Relaxed structures: Ni2SeTe

Sheets with different numbers of (001) layers were taken from layered Ni2SeTe, stacked as in the bulk. Each sheet stands free in vacuum, and its atoms and in-plane lattice relaxed.

A sheet of Ni2SeTe (P4mm), 1 layer, relaxed in PBE+D3(BJ):
4
Lattice="3.5591 0 0 0 3.5591 0 0 0 16.2545" pbc="T T F"
Te 0 0 6.436
Ni 1.78 0 8.266
Ni 0 1.78 8.266
Se 1.78 1.78 9.797

A sheet of Ni2SeTe (P4mm), 2 layers, relaxed in PBE+D3(BJ):
8
Lattice="3.6172 0 0 0 3.6172 0 0 0 21.7355" pbc="T T F"
Te 0 0 6.514
Ni 1.809 0 8.271
Ni 0 1.809 8.271
Se 1.809 1.809 9.798
Te 0 0 11.937
Ni 1.809 0 13.728
Ni 0 1.809 13.728
Se 1.809 1.809 15.208

A sheet of Ni2SeTe (P4mm), 3 layers, relaxed in PBE+D3(BJ):
12
Lattice="3.6127 0 0 0 3.6127 0 0 0 27.2165" pbc="T T F"
Te 0 0 6.467
Ni 1.806 0 8.234
Ni 0 1.806 8.234
Se 1.806 1.806 9.757
Te 0 0 11.972
Ni 1.806 0 13.737
Ni 0 1.806 13.737
Se 1.806 1.806 15.248
Te 0 0 17.453
Ni 1.806 0 19.247
Ni 0 1.806 19.247
Se 1.806 1.806 20.734
